Computed properties of V3CN2 (Amm2)

This crystal was derived from Ta3CN2 (Amm2; itself made from TaN by substitution) by replacing Ta by V.

Structure relaxed by r2SCAN in our DFT code. Relaxed separately: PBEsol (our DFT code).

Computing times, on virtual CPUs of a shared AMD EPYC server
Method | k-points | One run
r2SCAN (our DFT code) | 13×9×9 | 44 s on 1 CPU
PBEsol (our DFT code) | 13×9×9 | 37 s on 1 CPU
TM (VASP) | 13×9×9 | not given
LAK (VASP) | 13×9×9 | not given
HSE06 (our DFT code) | 11×7×7 | 79 s on 2 CPUs
PBEsol+DMFT (w2dynamics) | 16×10×10 | not given
One run is the wall time to compute the 6-atom cell from scratch, at fixed geometry with those k-points, plus any analysis of its bands, orbitals and charges, which differs between methods. DMFT's k-points and times are for primitive cells, which can have fewer atoms, and one run covers its bands and all the iterations of its loop.

The formation energy's elemental references include diamond-cubic C. The plasma energy is the unscreened one, from the bands' slopes on the Fermi surface, which was sampled on a fine grid of its own, and not on the k-mesh. It is not the plasmon's energy, which is shifted by transitions between bands. Among metals that have been measured, Drude fits to optical data mostly come within 10% of such values for simple and noble metals. They are up to about 40% lower for transition metals and their compounds, and lower still for strongly correlated ones. The mean over directions is a root mean square. The resistivity is only the part that phonons cause in a perfect, ordered crystal, by the Boltzmann equation with harmonic phonons and no thermal expansion. In tests, half of 74 compounds measured 1.1 to 2 times r2SCAN's value, or 1.2 to 2.1 times PBEsol's, in part from their defects. A quarter measured more, carbides often several times as much, and a few about a third less than was computed. The mean over directions is the inverse of the mean conductivity, and is near a polycrystal's value.

Property | r2SCAN | PBEsol
Formation energy (eV/atom) | −0.846 | −0.820
Volume per atom (Å³) | 9.38 | 9.21
Resistivity from phonons at 300 K (mean over directions), in μΩ cm | 26.3 | 23.1
Drude plasma energy (mean over directions), in eV | 3.28 | 3.34

It has no band gap in r2SCAN, and the states at the Fermi level are mainly V d. It has none in HSE06 either. The machine-learned potential MACE-MPA-0 disagrees on the formation energy, giving −0.584 eV/atom. Dynamical mean-field theory (PBEsol+DMFT in w2dynamics; U = 5.8 eV and J = 0.64 eV on V d; a static U of 6 eV on N p) describes the paramagnet at 600 K. Such results depend on U and J, and some true Mott insulators stay metals. The paramagnet is a Fermi liquid. It has a mass enhancement of 1.2 and no large unscreened d moment.

At 0 K, r2SCAN finds no imaginary vibration in a supercell of 96 atoms.

data_V3CN2
_symmetry_space_group_name_H-M 'Amm2'
_symmetry_Int_Tables_number 38
_cell_length_a 2.688
_cell_length_b 8.6
_cell_length_c 4.871
_cell_angle_alpha 90
_cell_angle_beta 90
_cell_angle_gamma 90
loop_
_atom_site_label
_atom_site_fract_x
_atom_site_fract_y
_atom_site_fract_z
C1 0 0 0.6155
N1 0 0.192 0.1898
V1 0 0 0.0083
V2 0.5 0.1673 0.4984